Relaxed structures: PtAu

Biaxial strain was applied to PtAu in the (0001) plane. Positive strain is tensile. The atoms and the rest of the lattice relaxed, so that the only stress is the imposed one.

PtAu (P-6m2), +0.75% biaxial strain in the (0001) plane, relaxed in PBEsol (VASP):
{"group": "P-6m2", "cell": {"a": 2.804, "c": 4.731}, "sites": [["Au", "1b", 0, 0, 0.5], ["Pt", "1e", "2/3", "1/3", 0]]}

PtAu (P-6m2), +1.5% biaxial strain in the (0001) plane, relaxed in PBEsol (VASP):
{"group": "P-6m2", "cell": {"a": 2.825, "c": 4.695}, "sites": [["Au", "1b", 0, 0, 0.5], ["Pt", "1e", "2/3", "1/3", 0]]}

PtAu (P-6m2), +2.25% biaxial strain in the (0001) plane, relaxed in PBEsol (VASP):
{"group": "P-6m2", "cell": {"a": 2.846, "c": 4.661}, "sites": [["Au", "1b", 0, 0, 0.5], ["Pt", "1e", "2/3", "1/3", 0]]}

PtAu (P-6m2), +2.25% biaxial strain in the (0001) plane, other dimensions held, relaxed in PBEsol (VASP):
{"group": "P-6m2", "cell": {"a": 2.846, "c": 4.766}, "sites": [["Au", "1b", 0, 0, 0.5], ["Pt", "1e", "2/3", "1/3", 0]]}
